Relaxed structures: C

Biaxial strain was applied to pure C in the (0001) plane. Positive strain is tensile. The atoms and the rest of the lattice relaxed, so that the only stress is the imposed one.

C (P63/mmc), +1% biaxial strain in the (0001) plane, relaxed in r2SCAN+rVV10 (our DFT code):
{"group": "P6_3/mmc", "cell": {"a": 2.48, "c": 6.68}, "sites": [["C", "2b", 0, 0, 0.25], ["C", "2c", "1/3", "2/3", 0.25]]}

C (P63/mmc), +1% biaxial strain in the (0001) plane, relaxed in rVV10 (our DFT code):
{"group": "P6_3/mmc", "cell": {"a": 2.495, "c": 6.749}, "sites": [["C", "2b", 0, 0, 0.25], ["C", "2c", "1/3", "2/3", 0.25]]}

C (P63/mmc), +1% biaxial strain in the (0001) plane, relaxed in LDA (GPAW):
{"group": "P6_3/mmc", "cell": {"a": 2.471, "c": 6.623}, "sites": [["C", "2b", 0, 0, 0.25], ["C", "2c", "1/3", "2/3", 0.25]]}

C (P63/mmc), +2% biaxial strain in the (0001) plane, relaxed in r2SCAN+rVV10 (our DFT code):
{"group": "P6_3/mmc", "cell": {"a": 2.505, "c": 6.694}, "sites": [["C", "2b", 0, 0, 0.25], ["C", "2c", "1/3", "2/3", 0.25]]}

C (P63/mmc), +2% biaxial strain in the (0001) plane, relaxed in rVV10 (our DFT code):
{"group": "P6_3/mmc", "cell": {"a": 2.52, "c": 6.762}, "sites": [["C", "2b", 0, 0, 0.25], ["C", "2c", "1/3", "2/3", 0.25]]}

C (P63/mmc), +2% biaxial strain in the (0001) plane, relaxed in LDA (GPAW):
{"group": "P6_3/mmc", "cell": {"a": 2.495, "c": 6.635}, "sites": [["C", "2b", 0, 0, 0.25], ["C", "2c", "1/3", "2/3", 0.25]]}

C (P63/mmc), +3% biaxial strain in the (0001) plane, relaxed in r2SCAN+rVV10 (our DFT code):
{"group": "P6_3/mmc", "cell": {"a": 2.529, "c": 6.707}, "sites": [["C", "2b", 0, 0, 0.25], ["C", "2c", "1/3", "2/3", 0.25]]}

C (P63/mmc), +3% biaxial strain in the (0001) plane, relaxed in rVV10 (our DFT code):
{"group": "P6_3/mmc", "cell": {"a": 2.544, "c": 6.775}, "sites": [["C", "2b", 0, 0, 0.25], ["C", "2c", "1/3", "2/3", 0.25]]}

C (P63/mmc), +3% biaxial strain in the (0001) plane, relaxed in LDA (GPAW):
{"group": "P6_3/mmc", "cell": {"a": 2.52, "c": 6.643}, "sites": [["C", "2b", 0, 0, 0.25], ["C", "2c", "1/3", "2/3", 0.25]]}

C (P63/mmc), +3% biaxial strain in the (0001) plane, other dimensions held, relaxed in r2SCAN+rVV10 (our DFT code):
{"group": "P6_3/mmc", "cell": {"a": 2.529, "c": 6.665}, "sites": [["C", "2b", 0, 0, 0.25], ["C", "2c", "1/3", "2/3", 0.25]]}

C (P63/mmc), +3% biaxial strain in the (0001) plane, other dimensions held, relaxed in rVV10 (our DFT code):
{"group": "P6_3/mmc", "cell": {"a": 2.544, "c": 6.734}, "sites": [["C", "2b", 0, 0, 0.25], ["C", "2c", "1/3", "2/3", 0.25]]}

C (P63/mmc), +3% biaxial strain in the (0001) plane, other dimensions held, relaxed in LDA (GPAW):
{"group": "P6_3/mmc", "cell": {"a": 2.52, "c": 6.61}, "sites": [["C", "2b", 0, 0, 0.25], ["C", "2c", "1/3", "2/3", 0.25]]}
